Relaxed structures: SiSe2

Hydrostatic pressure was applied to SiSe2. The atoms and the lattice relaxed at each pressure.

SiSe2 (I-42d), at 1.5 GPa, relaxed in r2SCAN (VASP):
{"group": "I-42d", "cell": {"a": 5.714, "c": 9.185}, "sites": [["Se", "8d", 0.2373, 0.75, 0.125], ["Si", "4a", 0, 0, 0]]}

SiSe2 (I-42d), at 1.5 GPa, relaxed in PBEsol (Quantum ESPRESSO):
{"group": "I-42d", "cell": {"a": 5.602, "c": 9.146}, "sites": [["Se", "8d", 0.249, 0.75, 0.125], ["Si", "4a", 0, 0, 0]]}

SiSe2 (I-42d), at 1.5 GPa, relaxed in HSE06 (VASP):
{"group": "I-42d", "cell": {"a": 5.734, "c": 9.126}, "sites": [["Se", "8d", 0.2349, 0.75, 0.125], ["Si", "4a", 0, 0, 0]]}

SiSe2 (I-42d), at 3 GPa, relaxed in r2SCAN (VASP):
{"group": "I-42d", "cell": {"a": 5.556, "c": 9.279}, "sites": [["Se", "8d", 0.2472, 0.75, 0.125], ["Si", "4a", 0, 0, 0]]}

SiSe2 (I-42d), at 3 GPa, relaxed in PBEsol (Quantum ESPRESSO):
{"group": "I-42d", "cell": {"a": 5.406, "c": 9.351}, "sites": [["Se", "8d", 0.2388, 0.75, 0.625], ["Si", "4a", 0, 0, 0]]}

SiSe2 (I-42d), at 3 GPa, relaxed in HSE06 (VASP):
{"group": "I-42d", "cell": {"a": 5.579, "c": 9.188}, "sites": [["Se", "8d", 0.2451, 0.75, 0.125], ["Si", "4a", 0, 0, 0]]}

SiSe2 (I-42d), at 6 GPa, relaxed in r2SCAN (VASP):
{"group": "I-42d", "cell": {"a": 5.303, "c": 9.489}, "sites": [["Se", "8d", 0.2373, 0.75, 0.625], ["Si", "4a", 0, 0, 0]]}

SiSe2 (I-42d), at 6 GPa, relaxed in WC (GPAW):
{"group": "I-42d", "cell": {"a": 5.161, "c": 9.572}, "sites": [["Se", "8d", 0.2224, 0.75, 0.625], ["Si", "4a", 0, 0, 0]]}
